Relaxed structures: La2Rh

In La2Rh, every La atom was replaced by Y or Ce. Each began in the structure of La2Rh, and the atoms and the lattice relaxed within its symmetry.

La2Rh (R-3m), relaxed in PBEsol (our DFT code):
{"group": "R-3m", "cell": {"a": 4.242, "c": 16.972}, "sites": [["La", "6c", 0, 0, 0.2482], ["Rh", "3a", 0, 0, 0]]}

La2Rh (R-3m), relaxed in r2SCAN (VASP) (doubtful: it relaxed to a cell whose proportions differ from the given one's by over 8%):
{"group": "R-3m", "cell": {"a": 4.247, "c": 18.557}, "sites": [["La", "6c", 0, 0, 0.2526], ["Rh", "3a", 0, 0, 0]]}

La2Rh (R-3m), relaxed in TM (VASP):
{"group": "R-3m", "cell": {"a": 4.266, "c": 17.223}, "sites": [["La", "6c", 0, 0, 0.2481], ["Rh", "3a", 0, 0, 0]]}

La2Rh (R-3m), relaxed in vdW-DF-C09 (SIESTA):
{"group": "R-3m", "cell": {"a": 4.264, "c": 16.7}, "sites": [["La", "6c", 0, 0, 0.2467], ["Rh", "3a", 0, 0, 0]]}

Y2Rh (started in Fm-3m), relaxed in TM (VASP):
{"group": "R-3m", "cell": {"a": 4.786, "c": 11.708}, "sites": [["Rh", "3a", 0, 0, 0], ["Y", "6c", 0, 0, 0.25]]}

Y2Rh (Fm-3m), relaxed in vdW-DF-C09 (SIESTA):
{"group": "Fm-3m", "cell": {"a": 6.716}, "sites": [["Rh", "4a", 0, 0, 0], ["Y", "8c", 0.25, 0.25, 0.25]]}

Ce2Rh (R-3m), relaxed in r2SCAN (VASP):
{"group": "R-3m", "cell": {"a": 4.116, "c": 14.461}, "sites": [["Ce", "6c", 0, 0, 0.2284], ["Rh", "3a", 0, 0, 0]]}

Ce2Rh (R-3m), relaxed in TM (VASP):
{"group": "R-3m", "cell": {"a": 4.074, "c": 14.407}, "sites": [["Ce", "6c", 0, 0, 0.2274], ["Rh", "3a", 0, 0, 0]]}

Ce2Rh (R-3m), relaxed in HSE06 (our DFT code):
{"group": "R-3m", "cell": {"a": 4.09, "c": 14.368}, "sites": [["Ce", "6c", 0, 0, 0.2301], ["Rh", "3a", 0, 0, 0]]}

Y2Rh (R-3m), held on the lattice of La2Rh, relaxed in PBEsol (our DFT code):
{"group": "R-3m", "cell": {"a": 4.242, "c": 16.972}, "sites": [["Rh", "3a", 0, 0, 0], ["Y", "6c", 0, 0, 0.2547]]}

Y2Rh (R-3m), held on the lattice of La2Rh, relaxed in r2SCAN (VASP) (doubtful: it relaxed to a cell whose proportions differ from the given one's by over 8%):
{"group": "R-3m", "cell": {"a": 4.247, "c": 18.557}, "sites": [["Rh", "3a", 0, 0, 0], ["Y", "6c", 0, 0, 0.2589]]}

Y2Rh (R-3m), held on the lattice of La2Rh, relaxed in TM (VASP):
{"group": "R-3m", "cell": {"a": 4.267, "c": 17.211}, "sites": [["Rh", "3a", 0, 0, 0], ["Y", "6c", 0, 0, 0.2537]]}

Y2Rh (R-3m), held on the lattice of La2Rh, relaxed in HSE06 (our DFT code) (doubtful: it relaxed to a cell whose proportions differ from the given one's by over 8%):
{"group": "R-3m", "cell": {"a": 4.231, "c": 19.108}, "sites": [["Rh", "3a", 0, 0, 0], ["Y", "6c", 0, 0, 0.2612]]}
